Tetragonal Ba2AgLiTe2F2 from first principles

Ba2AgLiTe2F2 was built from Ba2AgCuTe2F2 (P-4m2) by replacing Cu by Li.

We optimised the atoms and lattice with plane-wave HSE06 in VASP, keeping the symmetry. We then ran rSCAN (GPAW) on the result. For comparison we relaxed it with r2SCAN (VASP) and the machine-learned potential SevenNet-l3i5.

Computing times, on virtual CPUs of a shared Intel Xeon server
Method | k-points | One run
HSE06 (VASP) | 4×4×2 | not given
r2SCAN (VASP) | 6×6×3 | not given
rSCAN (GPAW) | 6×6×3 | 6.1 min on 4 CPUs
SevenNet-l3i5 | n/a | under 1 s on 1 CPU
One run is the wall time to compute the 8-atom cell from scratch, at fixed geometry with those k-points, plus any analysis of its bands, orbitals and charges, which differs between methods. Semilocal runs correct the energies, forces and stresses of HSE06 (VASP) for a coarse k-mesh, and a single run's time leaves them out.

Spin-orbit coupling is left out of the properties listed below, though the crystal holds Te. The HSE06 k-mesh is coarse, which can put its gap about 0.05 eV off.

Property | Method and value
Band gap (eV) | HSE06 gives 2.91, r2SCAN gives 2.51, rSCAN gives 2.46
Formation energy (eV/atom) | HSE06 gives −2.343, r2SCAN gives −2.416, SevenNet-l3i5 gives −2.176
Volume per atom (Å³) | HSE06 gives 24.98, r2SCAN gives 24.86, SevenNet-l3i5 gives 25.61
Bulk modulus (GPa) | SevenNet-l3i5 gives 39
Harmonic-mean electron mass (m_e) | HSE06 gives 0.304, r2SCAN gives 0.332, rSCAN gives 0.319
Harmonic-mean hole mass (m_e) | HSE06 gives 0.55, r2SCAN gives 0.57, rSCAN gives 0.57
Shear modulus (GPa) | SevenNet-l3i5 gives 17
Debye temperature from elasticity (K) | SevenNet-l3i5 gives 195
Highest TO phonon at Γ (cm⁻¹) | SevenNet-l3i5 gives 272

In HSE06 the gap is direct; the valence edge is mainly Te p; the conduction edge is mainly Ag s and Te s. HLE16 in the program VASP disagrees on the harmonic-mean hole mass, giving 0.85 m_e.

At 0 K, PBEsol in the program VASP finds no imaginary vibration at the zone centre.

The crystal is tetragonal, P-4m2 (No. 115), with a = 4.521 Å, c = 9.778 Å. Its sites are F 1c (1/2, 1/2, 1/2), 1d (0, 0, 1/2); Li 1b (1/2, 1/2, 0); Ag 1a (0, 0, 0); Te 2g (1/2, 0, 0.177); Ba 2g (0, 1/2, 0.354). Ba has 4 F at 2.67 Å.